Relaxed structures: Hf6Fe5Ni

In Hf6Fe5Ni, one Fe atom in 10 (site 2 of 3) was replaced by Co, Zn or Os. All runs used one cell of 24 atoms, in which the atoms and the lattice relaxed.

Hf6Fe5Ni (C2/m), relaxed in r2SCAN:
{"group": "C2/m", "cell": {"a": 7.654, "b": 13.301, "c": 4.431, "beta": 125.35}, "sites": [["Fe", "2c", 0, 0, 0.5], ["Fe", "4g", 0, 0.1658, 0], ["Fe", "4h", 0, 0.332, 0.5], ["Hf", "4i", 0.2485, 0, 0.2486], ["Hf", "8j", 0.2496, 0.1674, 0.7496], ["Ni", "2b", 0, 0.5, 0]]}

Hf6Fe5Ni (C2/m), relaxed in PBEsol:
{"group": "C2/m", "cell": {"a": 7.59, "b": 13.203, "c": 4.401, "beta": 125.42}, "sites": [["Fe", "2c", 0, 0, 0.5], ["Fe", "4g", 0, 0.1658, 0], ["Fe", "4h", 0, 0.3322, 0.5], ["Hf", "4i", 0.2481, 0, 0.2481], ["Hf", "8j", 0.2493, 0.1676, 0.7493], ["Ni", "2b", 0, 0.5, 0]]}

Hf6Fe5Ni (C2/m), relaxed in HSE06:
{"group": "C2/m", "cell": {"a": 7.677, "b": 13.349, "c": 4.444, "beta": 125.35}, "sites": [["Fe", "2c", 0, 0, 0.5], ["Fe", "4g", 0, 0.1659, 0], ["Fe", "4h", 0, 0.3314, 0.5], ["Hf", "4i", 0.2496, 0, 0.2495], ["Hf", "8j", 0.2498, 0.3327, 0.2498], ["Ni", "2b", 0, 0.5, 0]]}

Co substituting for Fe (site 2 of 3) in Hf6Fe5Ni (C2/m), 1 in 10, spin-polarized, relaxed in r2SCAN (doubtful: the cells may be in different spin or electronic states, so their differences needn't come from the stated change):
24
Lattice="-4.4536 6.3121 0 4.4518 6.3109 0 2.2259 3.1554 -6.6749" pbc="T T T"
Ni -0.001 6.312 -6.672
Fe 0.002 9.462 -6.673
Fe 4.448 9.472 -6.673
Fe 2.226 3.155 -4.463
Fe 2.227 6.308 -4.45
Co 2.225 9.467 -4.46
Fe 2.223 12.626 -4.45
Hf 0.009 4.726 -4.424
Hf -0.011 7.897 -4.424
Hf 4.461 7.898 -4.423
Hf -0.011 11.036 -4.423
Fe -0.001 3.157 -2.226
Hf 2.227 4.745 -2.249
Fe -0.001 6.312 -2.212
Fe 4.452 6.311 -2.216
Hf -2.229 7.878 -2.249
Hf 2.226 7.867 -2.243
Fe -0.001 9.466 -2.226
Hf 2.224 11.067 -2.243
Hf 0 1.55 -0.002
Ni 2.226 3.155 0
Hf 0 4.753 -0.01
Hf -0.001 7.87 -0.01
Hf -0.002 11.073 -0.002

Co substituting for Fe (site 2 of 3) in Hf6Fe5Ni (C2/m), 1 in 10, spin-polarized, relaxed in PBEsol:
24
Lattice="-4.4046 6.1896 0 4.3997 6.186 0 2.1998 3.093 -6.6039" pbc="T T T"
Ni -0.002 6.188 -6.603
Ni 4.4 6.186 -6.583
Fe 2.2 3.093 -4.418
Hf 0.005 4.64 -4.391
Fe 2.197 6.188 -4.386
Hf -0.01 7.736 -4.391
Hf 4.405 7.735 -4.39
Co 2.197 9.281 -4.421
Hf -0.011 10.826 -4.39
Fe 2.198 12.374 -4.386
Fe 0.001 3.097 -2.215
Hf 2.2 4.642 -2.212
Fe -0.002 6.188 -2.189
Fe 4.4 6.186 -2.197
Hf -2.205 7.734 -2.212
Hf 2.199 7.726 -2.208
Fe -0.006 9.279 -2.215
Hf 2.196 10.836 -2.208
Hf -0.002 1.536 -0.002
Hf -0.003 4.649 -0.006
Fe -2.204 6.191 -0.005
Fe 2.199 6.185 -0.005
Hf -0.002 7.727 -0.006
Hf -0.003 10.84 -0.002

Zn substituting for Fe (site 2 of 3) in Hf6Fe5Ni (C2/m), 1 in 10, spin-polarized, relaxed in r2SCAN (doubtful: the cells may be in different spin or electronic states, so their differences needn't come from the stated change):
24
Lattice="-4.4757 6.3303 0 4.4734 6.3286 0 2.2367 3.1643 -6.7105" pbc="T T T"
Ni -0.001 6.329 -6.71
Fe 0.008 9.497 -6.693
Fe 4.463 9.49 -6.693
Fe 2.237 3.164 -4.484
Fe 2.241 6.343 -4.475
Zn 2.236 9.494 -4.481
Fe 2.23 12.644 -4.475
Hf 0.042 4.756 -4.444
Hf -0.044 7.903 -4.444
Hf 4.515 7.903 -4.446
Hf -0.044 11.085 -4.446
Fe -0.009 3.162 -2.252
Hf 2.242 4.753 -2.256
Hf -2.244 7.906 -2.256
Fe 0.007 9.497 -2.252
Fe -0.001 6.329 -2.226
Fe 4.473 6.329 -2.217
Hf 2.241 7.866 -2.226
Hf 2.23 11.122 -2.226
Hf 0.002 1.553 -0.006
Ni 2.237 3.164 -0.016
Hf 0.002 4.745 -0.045
Hf -0.004 7.914 -0.045
Hf -0.004 11.106 -0.006

Zn substituting for Fe (site 2 of 3) in Hf6Fe5Ni (C2/m), 1 in 10, spin-polarized, relaxed in PBEsol:
24
Lattice="-4.4164 6.2272 0 4.4144 6.2258 0 2.2072 3.1129 -6.6267" pbc="T T T"
Fe 0.005 9.342 -6.616
Fe 4.407 9.336 -6.616
Fe 2.207 3.113 -4.426
Hf 0.04 4.687 -4.405
Fe 2.206 6.232 -4.401
Hf -0.042 7.766 -4.405
Hf 4.454 7.764 -4.406
Zn 2.206 9.339 -4.423
Hf -0.042 10.915 -4.406
Fe 2.207 12.447 -4.401
Fe -0.004 3.113 -2.231
Hf 2.212 4.668 -2.217
Fe -0.001 6.226 -2.191
Fe 4.414 6.226 -2.186
Hf 2.211 7.747 -2.189
Hf -2.214 7.785 -2.217
Fe 0.002 9.34 -2.231
Hf 2.201 10.932 -2.189
Hf 0.002 1.54 -0.001
Ni 2.207 3.113 -0.03
Hf 0.001 4.655 -0.039
Hf -0.003 7.798 -0.039
Ni 2.206 9.339 -0.002
Hf -0.004 10.913 -0.001

Os substituting for Fe (site 2 of 3) in Hf6Fe5Ni (C2/m), 1 in 10, relaxed in r2SCAN:
24
Lattice="-4.451 6.2687 0 4.4484 6.2668 0 2.2242 3.1334 -6.6779" pbc="T T T"
Fe 2.224 3.133 -4.463
Os 2.223 9.401 -4.461
Hf 0.028 4.714 -4.443
Fe 2.224 6.265 -4.432
Hf -0.031 7.822 -4.443
Hf 4.477 7.821 -4.442
Hf -0.031 10.981 -4.442
Fe 2.222 12.538 -4.432
Fe 0.006 3.13 -2.245
Hf 2.227 4.698 -2.231
Fe -0.001 6.268 -2.214
Fe 4.448 6.267 -2.211
Hf -2.23 7.838 -2.231
Hf 2.226 7.812 -2.212
Fe -0.008 9.405 -2.245
Hf 2.219 10.991 -2.212
Hf 0.002 1.553 -0.003
Ni 2.224 3.133 -0.001
Hf 0.001 4.689 -0.025
Fe -2.233 6.273 -0.001
Fe 2.23 6.262 -0.001
Hf -0.004 7.847 -0.025
Ni 2.223 9.401 -0.003
Hf -0.004 10.982 -0.003

Os substituting for Fe (site 2 of 3) in Hf6Fe5Ni (C2/m), 1 in 10, relaxed in PBEsol:
24
Lattice="-4.4216 6.2117 0 4.4191 6.21 0 2.2096 3.105 -6.6304" pbc="T T T"
Fe -0.007 9.321 -6.629
Fe 4.424 9.31 -6.629
Fe 2.21 3.105 -4.43
Hf 0.031 4.67 -4.408
Fe 2.21 6.209 -4.404
Hf -0.033 7.751 -4.408
Hf 4.45 7.75 -4.408
Os 2.208 9.316 -4.429
Hf -0.034 10.881 -4.408
Fe 2.207 12.423 -4.404
Fe 0.004 3.102 -2.228
Hf 2.213 4.656 -2.217
Fe -0.001 6.211 -2.198
Fe 4.419 6.21 -2.193
Hf 2.212 7.737 -2.197
Hf -2.215 7.765 -2.217
Fe -0.006 9.32 -2.228
Hf 2.204 10.895 -2.197
Hf 0.002 1.536 -0.003
Ni 2.21 3.105 -0.005
Hf 0.002 4.648 -0.028
Hf -0.004 7.774 -0.028
Ni 2.208 9.316 -0.001
Hf -0.005 10.885 -0.003

Os substituting for Fe (site 2 of 3) in Hf6Fe5Ni (C2/m), 1 in 10, relaxed in HSE06:
24
Lattice="-4.4589 6.3034 0 4.4593 6.3037 0 2.2297 3.1518 -6.6904" pbc="T T T"
Ni 0 6.304 -6.684
Ni 4.459 6.304 -6.682
Fe 2.23 3.152 -4.47
Hf 0.023 4.728 -4.457
Hf -0.022 7.879 -4.457
Hf 4.482 7.855 -4.453
Os 2.23 9.455 -4.47
Hf -0.023 11.055 -4.453
Fe 2.216 6.3 -4.438
Fe 2.244 12.61 -4.438
Fe -0.009 3.145 -2.254
Fe 0.009 9.463 -2.254
Hf 2.23 4.712 -2.234
Fe 0 6.304 -2.22
Fe 4.459 6.304 -2.219
Hf 2.23 7.848 -2.213
Hf -2.229 7.895 -2.234
Hf 2.23 11.063 -2.213
Hf -0.005 1.565 -0.004
Hf -0.004 4.718 -0.022
Fe -2.237 6.342 -0.003
Fe 2.237 6.265 -0.003
Hf 0.005 7.889 -0.022
Hf 0.006 11.042 -0.004
